Relaxed structures: Ga2O3

The crystal structure of Ga2O3 was changed from C2/m to R-3c, R3m or P63/mmc. The composition was held, and the atoms and the lattice relaxed within each structure's symmetry.

Ga2O3 (C2/m), relaxed in r2SCAN:
{"group": "C2/m", "cell": {"a": 12.255, "b": 3.039, "c": 5.808, "beta": 103.8}, "sites": [["Ga", "4i", 0.0905, 0, 0.2948], ["Ga", "4i", 0.1587, 0.5, 0.8145], ["O", "4i", 0.0037, 0.5, 0.2438], ["O", "4i", 0.1642, 0, 0.6092], ["O", "4i", 0.1733, 0, 0.0635]]}

Ga2O3 (C2/m), relaxed in r2SCAN+D3(BJ)-ATM:
{"group": "C2/m", "cell": {"a": 12.224, "b": 3.034, "c": 5.799, "beta": 103.81}, "sites": [["Ga", "4i", 0.0907, 0, 0.295], ["Ga", "4i", 0.1588, 0.5, 0.8144], ["O", "4i", 0.0037, 0.5, 0.2441], ["O", "4i", 0.1648, 0, 0.6091], ["O", "4i", 0.1732, 0, 0.063]]}

Ga2O3 (R-3c), relaxed in r2SCAN:
{"group": "R-3c", "cell": {"a": 4.985, "c": 13.441}, "sites": [["Ga", "12c", 0, 0, 0.1446], ["O", "18e", 0, 0.3036, 0.75]]}

Ga2O3 (R-3c), relaxed in r2SCAN+D3(BJ)-ATM:
{"group": "R-3c", "cell": {"a": 4.977, "c": 13.414}, "sites": [["Ga", "12c", 0, 0, 0.1446], ["O", "18e", 0, 0.3036, 0.25]]}

Ga2O3 (R3m), relaxed in r2SCAN:
{"group": "R3m", "cell": {"a": 3.141, "c": 17.894}, "sites": [["Ga", "3a", 0, 0, 0.5], ["Ga", "3a", 0, 0, 0.9999], ["O", "3a", 0, 0, 0.1115], ["O", "3a", 0, 0, 0.6645], ["O", "3a", 0, 0, 0.8859]]}

Ga2O3 (R3m), relaxed in r2SCAN+D3(BJ)-ATM:
{"group": "R3m", "cell": {"a": 3.136, "c": 17.856}, "sites": [["Ga", "3a", 0, 0, 0.5], ["Ga", "3a", 0, 0, 0.9998], ["O", "3a", 0, 0, 0.1115], ["O", "3a", 0, 0, 0.6645], ["O", "3a", 0, 0, 0.886]]}

Ga2O3 (P63/mmc), relaxed in r2SCAN+D3(BJ)-ATM:
{"group": "P6_3/mmc", "cell": {"a": 3.14, "c": 11.874}, "sites": [["Ga", "2a", 0, 0, 0], ["Ga", "2c", "1/3", "2/3", 0.25], ["O", "2b", 0, 0, 0.25], ["O", "4f", "1/3", "2/3", 0.0808]]}
